Relaxed structures: ZnRh2O4

In ZnRh2O4, every Zn atom was replaced by Cd or Hg. Each began in the structure of ZnRh2O4, and the atoms and the lattice relaxed within its symmetry.

ZnRh2O4 (Fd-3m), relaxed in r2SCAN:
{"group": "Fd-3m", "origin": 2, "cell": {"a": 8.521}, "sites": [["O", "32e", 0.0099, 0.0099, 0.7401], ["Rh", "16d", 0, 0, 0.5], ["Zn", "8a", 0.125, 0.125, 0.125]]}

ZnRh2O4 (Fd-3m), relaxed in r2SCAN+D3(BJ)-ATM:
{"group": "Fd-3m", "origin": 2, "cell": {"a": 8.505}, "sites": [["O", "32e", 0.0097, 0.0097, 0.7403], ["Rh", "16d", 0, 0, 0.5], ["Zn", "8a", 0.125, 0.125, 0.125]]}

CdRh2O4 (Fd-3m), relaxed in r2SCAN:
{"group": "Fd-3m", "origin": 2, "cell": {"a": 8.795}, "sites": [["Cd", "8a", 0.125, 0.125, 0.125], ["O", "32e", 0.0179, 0.0179, 0.7321], ["Rh", "16d", 0, 0, 0.5]]}

HgRh2O4 (Fd-3m), relaxed in PBEsol:
{"group": "Fd-3m", "origin": 2, "cell": {"a": 8.832}, "sites": [["Hg", "8a", 0.125, 0.125, 0.125], ["O", "32e", 0.0214, 0.0214, 0.7286], ["Rh", "16d", 0, 0, 0.5]]}

HgRh2O4 (Fd-3m), relaxed in r2SCAN+D3(BJ)-ATM:
{"group": "Fd-3m", "origin": 2, "cell": {"a": 8.85}, "sites": [["Hg", "8a", 0.125, 0.125, 0.125], ["O", "32e", 0.0205, 0.0205, 0.7295], ["Rh", "16d", 0, 0, 0.5]]}

CdRh2O4 (Fd-3m), held on the lattice of ZnRh2O4, relaxed in r2SCAN:
{"group": "Fd-3m", "origin": 2, "cell": {"a": 8.521}, "sites": [["Cd", "8a", 0.125, 0.125, 0.125], ["O", "32e", 0.0162, 0.0162, 0.7338], ["Rh", "16d", 0, 0, 0.5]]}

CdRh2O4 (Fd-3m), held on the lattice of ZnRh2O4, relaxed in PBEsol:
{"group": "Fd-3m", "origin": 2, "cell": {"a": 8.49}, "sites": [["Cd", "8a", 0.125, 0.125, 0.125], ["O", "32e", 0.0167, 0.0167, 0.7333], ["Rh", "16d", 0, 0, 0.5]]}
